Crystal record: Ti2RhPtIn2 (P-6m2)

This crystal was built from Ti2RhPtGa2 (P-6m2) by replacing Ga by In.

The geometry is from PBEsol (our DFT code, 420 eV cutoff) under symmetry constraints. Values from the hybrid HSE06 (our DFT code), the machine-learned potential SevenNet-l3i5 and r2SCAN (our DFT code) follow a separate relaxation.

Computing times, on virtual CPUs of a shared AMD EPYC server
Method | k-points | One run
PBEsol (our DFT code) | 10×10×7 | 46 s on 1 CPU
r2SCAN (our DFT code) | 10×10×7 | 42 s on 1 CPU
MS-PBEl (VASP) | 10×10×7 | not given
HSE06 (our DFT code) | 8×8×6 | 81 s on 6 CPUs
SevenNet-l3i5 | n/a | under 1 s on 1 CPU
One run is the wall time to compute the 6-atom cell from scratch, at fixed geometry with those k-points, plus any analysis of its bands, orbitals and charges, which differs between methods.

HSE06 tends to make a metal's bands too wide and its moments too large, so a GGA is often nearer to measurement. The density of states is a broadened average over interpolated bands, and can be 20% or more from the value at the Fermi level itself.

The crystal is hexagonal (P-6m2). Its primitive cell in JSON:
{"lattice_angstrom": [[-2.2997, 3.9832, 0.0], [-2.2997, -3.9832, 0.0], [0.0, 0.0, 5.433]], "species": ["Ti", "Ti", "In", "In", "Rh", "Pt"], "fractional": [[0.0, 0.0, 0.2421], [0.0, 0.0, 0.7579], [0.3333, 0.6667, 0.5], [0.6667, 0.3333, 0.0], [0.3333, 0.6667, 0.0], [0.6667, 0.3333, 0.5]]}

At 0 K, PBEsol finds no imaginary vibration at the zone centre, though SevenNet-l3i5 finds it unstable, with imaginary vibration in a supercell of 48 atoms (down to 38i cm⁻¹).

Property | PBEsol | HSE06 | SevenNet-l3i5 | r2SCAN
Formation energy (eV/atom) | −0.544 | −0.641 | −0.518 | −0.595
Volume per atom (Å³) | 16.59 | 16.82 | 17.45 | 16.93
Bulk modulus (GPa) | 160 | 158 | 140 | n/a
Density of states at E_F (states/eV per atom) | 0.54 | 0.36 | n/a | 0.55
Shear modulus (GPa) | 43 | 38 | 20 | n/a
Debye temperature from elasticity (K) | 267 | 252 | 186 | n/a
Highest phonon at Γ (cm⁻¹) | 254 | 246 | 207 | n/a

It has no band gap in PBEsol. It has none in HSE06 either.